Crystal record: Ba2PtCuZn6 (R-3m)

The starting structure is a calculated one from the Alexandria database (agm004925857).

Method
We optimised the atoms and lattice with plane-wave r2SCAN in our DFT code, keeping the symmetry. For comparison we relaxed it with PBEsol (our DFT code) and the machine-learned potential PET-OMat-S.

Computing times, on virtual CPUs of a shared AMD EPYC server
Method | k-points | One run
r2SCAN (our DFT code) | 6×6×6 | 82 s on 1 CPU
r2SCAN (VASP) | 6×6×6 | not given
PBEsol (our DFT code) | 6×6×6 | 58 s on 1 CPU
r2SCAN-L (VASP) | 6×6×6 | not given
r2SCAN+SOC (our DFT code) | 6×6×6 | 71 s on 2 CPUs
HSE06 (our DFT code) | 6×6×6 | 42 s on 8 CPUs
HSE12s (our DFT code) | 6×6×6 | 46 s on 8 CPUs
PET-OMat-S | n/a | under 1 s on 1 CPU
One run is the wall time to compute the 10-atom cell from scratch, at fixed geometry with those k-points, plus any analysis of its bands, orbitals and charges, which differs between methods.

The density of states is a broadened average over interpolated bands, and can be 20% or more from the value at the Fermi level itself.

Structure
The crystal is trigonal (R-3m). Its primitive cell in POSCAR format:
Ba2PtCuZn6
1.0
3.3127 1.9126 5.7362
-3.3127 1.9126 5.7362
0 -3.8252 5.7362
Cu Zn Ba Pt
1 6 2 1
Direct
0.5 0.5 0.5
0.7446 0.3481 0.7446
0.2554 0.6519 0.2554
0.7446 0.7446 0.3481
0.2554 0.2554 0.6519
0.3481 0.7446 0.7446
0.6519 0.2554 0.2554
0.2079 0.2079 0.2079
0.7921 0.7921 0.7921
0 0 0

Properties
Property | Method and value
Formation energy (eV/atom) | r2SCAN gives −0.341, PBEsol gives −0.281, PET-OMat-S gives −0.316
Volume per atom (Å³) | r2SCAN gives 21.81, PBEsol gives 21.24, PET-OMat-S gives 22.66
Bulk modulus (GPa) | PBEsol gives 64, PET-OMat-S gives 55
Density of states at E_F (states/eV per atom) | r2SCAN gives 0.51, PBEsol gives 0.55
Shear modulus (GPa) | PBEsol gives 18, PET-OMat-S gives 24
Debye temperature from elasticity (K) | PBEsol gives 191, PET-OMat-S gives 223
Highest phonon at Γ (cm⁻¹) | PBEsol gives 272, PET-OMat-S gives 253

It has no band gap in r2SCAN. It has none in HSE06 or HSE12s either.

Stability
At 0 K, PBEsol finds no imaginary vibration at the zone centre.